Relaxed structures: U2Cu2As3O

The amount of Si in U2Cu2As3O was varied, by putting it in place of one As atom (site 3 of 3) in cells of 32 and 16 atoms. In each cell the atoms and the lattice relaxed.

Si substituting for As (site 3 of 3) in U2Cu2As3O (P4/nmm), 8.33% Si, spin-polarized, relaxed in PBEsol:
{"group": "I4mm", "cell": {"a": 5.451, "c": 35.049}, "sites": [["As", "2a", 0, 0, 0.4257], ["As", "2a", 0, 0, 0.6612], ["As", "2a", 0, 0, 0.9257], ["As", "4b", 0, 0.5, 0.0747], ["As", "4b", 0, 0.5, 0.338], ["As", "8c", 0.25, 0.25, 0.7494], ["Cu", "8c", 0.2453, 0.2453, 0.1166], ["Cu", "8c", 0.2499, 0.2499, 0.3842], ["O", "8c", 0.25, 0.25, 0.5004], ["Si", "2a", 0, 0, 0.16], ["U", "2a", 0, 0, 0.0363], ["U", "2a", 0, 0, 0.3126], ["U", "2a", 0, 0, 0.5365], ["U", "2a", 0, 0, 0.8128], ["U", "4b", 0, 0.5, 0.186], ["U", "4b", 0, 0.5, 0.4648]]}

Si substituting for As (site 3 of 3) in U2Cu2As3O (P4/nmm), 16.7% Si, spin-polarized, relaxed in PBEsol:
16
Lattice="3.8504 0 0 0 3.8504 0 0 0 17.4829" pbc="T T T"
U 1.925 0 2.186
As 0 1.925 3.073
Cu 0 0 4.696
Cu 1.925 1.925 4.696
As 1.925 0 6.151
U 0 1.925 7.528
O 0 0 8.77
O 1.925 1.925 8.77
U 1.925 0 10.043
As 0 1.925 11.359
Cu 0 0 12.838
Cu 1.925 1.925 12.838
Si 1.925 0 14.306
U 0 1.925 15.214
As 0 0 17.44
As 1.925 1.925 17.44
